Computed properties of ZrFe4Au (F-43m)

The starting structure is a calculated one from the Alexandria database (agm003199318).

r2SCAN: meta-GGA DFT (our DFT code), gave the structure
HSE06: hybrid DFT (our DFT code), relaxed for itself
PBEsol: plane-wave DFT (our DFT code), relaxed for itself
PBEsol+SOC: plane-wave DFT (VASP), at the r2SCAN geometry

Computing times, on virtual CPUs of a shared Intel Xeon server
Method | k-points | One run
r2SCAN (our DFT code) | 9×9×9 | 3.4 min on 1 CPU
PBEsol (our DFT code) | 9×9×9 | 2 min on 1 CPU
PBEsol+SOC (VASP) | 9×9×9 | not given
r2SCAN+rVV10 (our DFT code) | 9×9×9 | 3 min on 2 CPUs
HSE06 (our DFT code) | 7×7×7 | 1.9 min on 8 CPUs
HISS (our DFT code) | 7×7×7 | 1.7 min on 8 CPUs
PBEsol+DMFT (w2dynamics) | 10×10×10 | not given
One run is the wall time to compute the 6-atom cell from scratch, at fixed geometry with those k-points, plus any analysis of its bands, orbitals and charges, which differs between methods. DMFT's k-points and times are for primitive cells, which can have fewer atoms, and one run covers its bands and all the iterations of its loop.

r2SCAN tends to overstate a metal's moments. HSE06 tends to make a metal's bands too wide and its moments too large, so a GGA is often nearer to measurement. The density of states is a broadened average over interpolated bands, and can be 20% or more from the value at the Fermi level itself. The spins were started parallel, and another order may lie lower.

data_ZrFe4Au
_symmetry_space_group_name_H-M 'F-43m'
_symmetry_Int_Tables_number 216
_cell_length_a 6.975
_cell_length_b 6.975
_cell_length_c 6.975
_cell_angle_alpha 90
_cell_angle_beta 90
_cell_angle_gamma 90
loop_
_atom_site_label
_atom_site_fract_x
_atom_site_fract_y
_atom_site_fract_z
Fe1 0.1259 0.1259 0.6259
Zr1 0 0 0
Au1 0.25 0.25 0.25

Property | Method and value
Formation energy (eV/atom) | r2SCAN gives −0.153, HSE06 gives −0.132, PBEsol gives −0.210
Spin moment per atom (μB) | r2SCAN gives 1.53, HSE06 gives 1.69, PBEsol gives 1.25, PBEsol+SOC gives 1.36
Volume per atom (Å³) | r2SCAN gives 14.14, HSE06 gives 14.76, PBEsol gives 13.25
Bulk modulus (GPa) | HSE06 gives 135, PBEsol gives 179
Density of states at E_F (states/eV per atom) | r2SCAN gives 0.45, HSE06 gives 0.53, PBEsol gives 1.04, PBEsol+SOC gives 1.00
Shear modulus (GPa) | PBEsol gives 96
Debye temperature from elasticity (K) | PBEsol gives 420

It has no band gap in r2SCAN. It has none in HSE06 or HISS either. In Quantum ESPRESSO, PBEsol gives a bulk modulus of 164 GPa (while in our DFT code it gives 179 GPa). Dynamical mean-field theory (PBEsol+DMFT in w2dynamics; U = 6.6 eV and J = 0.82 eV on Fe d) describes the paramagnet at 600 K. Such results depend on U and J. The paramagnet is a metal whose quasiparticles are damped, so its mass enhancement is rough. It has a mass enhancement of 3.8 and unscreened d moments of up to 1.6 μB.

At 0 K, r2SCAN finds no imaginary vibration at the zone centre.